Triclinic Na2ZnSnO4 from first principles

This crystal was derived from Na2ZnSnO4 (C2/m; itself made from LiAlO2 by substitution) by rearranging the Zn and Sn atoms into a pattern of space group P1.

PBEsol: plane-wave DFT (VASP), gave the structure
r2SCAN0: hybrid DFT (VASP), at the PBEsol geometry

Computing times, on virtual CPUs of a shared server
Method | k-points | One run
PBEsol (VASP) | 4×3×3 | 3.5 min on 6 CPUs
mBJ (VASP) | 4×3×3 | 4.2 min on 8 CPUs
r2SCAN0 (VASP) | 2×2×2 | 11 min on 16 CPUs
One run is the wall time to compute the 24-atom cell from scratch, at fixed geometry with those k-points, plus any analysis of its bands, orbitals and charges, which differs between methods.

The crystal is triclinic, P1 (No. 1), with a = 6.280 Å, b = 7.225 Å, c = 7.227 Å, α = 70.3°, β = 77.5°, γ = 64.2°. Its sites are O (0.522, 0.590, 0.198), (0.180, 0.935, 0.841), (0.853, 0.267, 0.518), (0.798, 0.062, 0.145), (0.480, 0.388, 0.807), (0.133, 0.712, 0.504), (0.349, 0.275, 0.513), (0.016, 0.599, 0.198), (0.695, 0.936, 0.840), (0.959, 0.388, 0.807), (0.635, 0.711, 0.498), (0.303, 0.050, 0.151); Na (0.251, 0.991, 0.493), (0.920, 0.323, 0.161), (0.567, 0.672, 0.849), (0.075, 0.653, 0.853), (0.741, 0.993, 0.492), (0.408, 0.324, 0.161); Zn (0.651, 0.835, 0.161), (0.333, 0.140, 0.850), (0.164, 0.836, 0.160); Sn (0.994, 0.499, 0.498), (0.489, 0.498, 0.498), (0.831, 0.147, 0.843).

At 0 K, the machine-learned potential MACE-MPA-0+D3(BJ) finds no imaginary vibration in a supercell of 48 atoms. In PBEsol another ordering, of space group P-1, lies 17 meV/atom lower.

Method | Band gap (eV) | Formation energy (eV/atom) | Volume per atom (Å³)
PBEsol | 1.37 | −1.693 | 11.54
r2SCAN0 | 4.18 | n/a | n/a

In PBEsol the gap is nearly direct in this ordered cell; the valence edge is mainly O p.